Relaxed structures: Ba2TiZrO6

Hydrostatic pressure was applied to Ba2TiZrO6. The atoms and the lattice relaxed at each pressure.

Ba2TiZrO6 (P4/mmm), at 1.5 GPa, relaxed in PBEsol (GPAW):
{"group": "P4/mmm", "cell": {"a": 4.085, "c": 8.108}, "sites": [["Ba", "2h", 0.5, 0.5, 0.2402], ["O", "2e", 0, 0.5, 0.5], ["O", "2f", 0, 0.5, 0], ["O", "2g", 0, 0, 0.2391], ["Ti", "1a", 0, 0, 0], ["Zr", "1b", 0, 0, 0.5]]}

Ba2TiZrO6 (P4/mmm), at 3 GPa, relaxed in PBEsol (GPAW):
{"group": "P4/mmm", "cell": {"a": 4.073, "c": 8.085}, "sites": [["Ba", "2h", 0.5, 0.5, 0.2404], ["O", "2e", 0, 0.5, 0.5], ["O", "2f", 0, 0.5, 0], ["O", "2g", 0, 0, 0.2392], ["Ti", "1a", 0, 0, 0], ["Zr", "1b", 0, 0, 0.5]]}

Ba2TiZrO6 (P4/mmm), at 4.5 GPa, relaxed in PBEsol (GPAW):
{"group": "P4/mmm", "cell": {"a": 4.062, "c": 8.064}, "sites": [["Ba", "2h", 0.5, 0.5, 0.2405], ["O", "2e", 0, 0.5, 0.5], ["O", "2f", 0, 0.5, 0], ["O", "2g", 0, 0, 0.2393], ["Ti", "1a", 0, 0, 0], ["Zr", "1b", 0, 0, 0.5]]}

Ba2TiZrO6 (P4/mmm), at 6 GPa, relaxed in PBEsol (GPAW):
{"group": "P4/mmm", "cell": {"a": 4.052, "c": 8.043}, "sites": [["Ba", "2h", 0.5, 0.5, 0.2407], ["O", "2e", 0, 0.5, 0.5], ["O", "2f", 0, 0.5, 0], ["O", "2g", 0, 0, 0.2393], ["Ti", "1a", 0, 0, 0], ["Zr", "1b", 0, 0, 0.5]]}
